Relaxed structures: Cd2SSe

In Cd2SSe, every Cd atom was replaced by Mg, Zn or Hg. Each began in the structure of Cd2SSe, and the atoms and the lattice relaxed within its symmetry.

Cd2SSe (P3m1), relaxed in PBEsol (VASP):
{"group": "P3m1", "cell": {"a": 4.217, "c": 13.761}, "sites": [["Cd", "1a", 0, 0, 0.2606], ["Cd", "1a", 0, 0, 0.7393], ["Cd", "1c", "2/3", "1/3", 0.5001], ["Cd", "1c", "2/3", "1/3", 0.9998], ["S", "1a", 0, 0, 0.5556], ["S", "1c", "2/3", "1/3", 0.3159], ["Se", "1a", 0, 0, 0.0685], ["Se", "1c", "2/3", "1/3", 0.8083]]}

Cd2SSe (P3m1), relaxed in optB88-vdW (Quantum ESPRESSO):
{"group": "P3m1", "cell": {"a": 4.273, "c": 13.984}, "sites": [["Cd", "1a", 0, 0, 0.2602], ["Cd", "1a", 0, 0, 0.7394], ["Cd", "1c", "2/3", "1/3", 0.4999], ["Cd", "1c", "2/3", "1/3", 0.9996], ["S", "1a", 0, 0, 0.5559], ["S", "1c", "2/3", "1/3", 0.3161], ["Se", "1a", 0, 0, 0.0686], ["Se", "1c", "2/3", "1/3", 0.8085]]}

Cd2SSe (P3m1), relaxed in LDA (CP2K):
{"group": "P3m1", "cell": {"a": 4.185, "c": 13.69}, "sites": [["Cd", "1a", 0, 0, 0.2596], ["Cd", "1a", 0, 0, 0.74], ["Cd", "1c", "2/3", "1/3", 0.4999], ["Cd", "1c", "2/3", "1/3", 0.9996], ["S", "1a", 0, 0, 0.5563], ["S", "1c", "2/3", "1/3", 0.3158], ["Se", "1a", 0, 0, 0.0683], ["Se", "1c", "2/3", "1/3", 0.8088]]}

Mg2SSe (P3m1), relaxed in PBEsol (VASP):
{"group": "P3m1", "cell": {"a": 4.121, "c": 13.202}, "sites": [["Mg", "1a", 0, 0, 0.2637], ["Mg", "1a", 0, 0, 0.7388], ["Mg", "1c", "2/3", "1/3", 0.0014], ["Mg", "1c", "2/3", "1/3", 0.501], ["S", "1a", 0, 0, 0.5534], ["S", "1c", "2/3", "1/3", 0.3157], ["Se", "1a", 0, 0, 0.0683], ["Se", "1c", "2/3", "1/3", 0.806]]}

Mg2SSe (P3m1), relaxed in LDA (CP2K):
{"group": "P3m1", "cell": {"a": 4.1, "c": 13.257}, "sites": [["Mg", "1a", 0, 0, 0.2624], ["Mg", "1a", 0, 0, 0.7391], ["Mg", "1c", "2/3", "1/3", 0.0005], ["Mg", "1c", "2/3", "1/3", 0.5002], ["S", "1a", 0, 0, 0.5548], ["S", "1c", "2/3", "1/3", 0.3162], ["Se", "1a", 0, 0, 0.0684], ["Se", "1c", "2/3", "1/3", 0.8068]]}

Zn2SSe (P3m1), relaxed in LDA (CP2K):
{"group": "P3m1", "cell": {"a": 3.844, "c": 12.65}, "sites": [["S", "1a", 0, 0, 0.5566], ["S", "1c", "2/3", "1/3", 0.3169], ["Se", "1a", 0, 0, 0.0687], ["Se", "1c", "2/3", "1/3", 0.8085], ["Zn", "1a", 0, 0, 0.2604], ["Zn", "1a", 0, 0, 0.7384], ["Zn", "1c", "2/3", "1/3", 0.4996], ["Zn", "1c", "2/3", "1/3", 0.9992]]}

Hg2SSe (P3m1), relaxed in optB88-vdW (Quantum ESPRESSO):
{"group": "P3m1", "cell": {"a": 4.321, "c": 14.185}, "sites": [["Hg", "1a", 0, 0, 0.2601], ["Hg", "1a", 0, 0, 0.739], ["Hg", "1c", "2/3", "1/3", 0.5], ["Hg", "1c", "2/3", "1/3", 0.999], ["S", "1a", 0, 0, 0.5562], ["S", "1c", "2/3", "1/3", 0.3162], ["Se", "1a", 0, 0, 0.0688], ["Se", "1c", "2/3", "1/3", 0.8089]]}

Hg2SSe (P3m1), held on the lattice of Cd2SSe, relaxed in PBEsol (VASP):
{"group": "P3m1", "cell": {"a": 4.217, "c": 13.761}, "sites": [["Hg", "1a", 0, 0, 0.261], ["Hg", "1a", 0, 0, 0.739], ["Hg", "1c", "2/3", "1/3", 0.5006], ["Hg", "1c", "2/3", "1/3", 0.9994], ["S", "1a", 0, 0, 0.5554], ["S", "1c", "2/3", "1/3", 0.3156], ["Se", "1a", 0, 0, 0.0687], ["Se", "1c", "2/3", "1/3", 0.8086]]}

Hg2SSe (P3m1), held on the lattice of Cd2SSe, relaxed in LDA (CP2K):
{"group": "P3m1", "cell": {"a": 4.185, "c": 13.69}, "sites": [["Hg", "1a", 0, 0, 0.2606], ["Hg", "1a", 0, 0, 0.7389], ["Hg", "1c", "2/3", "1/3", 0.5003], ["Hg", "1c", "2/3", "1/3", 0.9992], ["S", "1a", 0, 0, 0.5556], ["S", "1c", "2/3", "1/3", 0.3157], ["Se", "1a", 0, 0, 0.0689], ["Se", "1c", "2/3", "1/3", 0.8089]]}
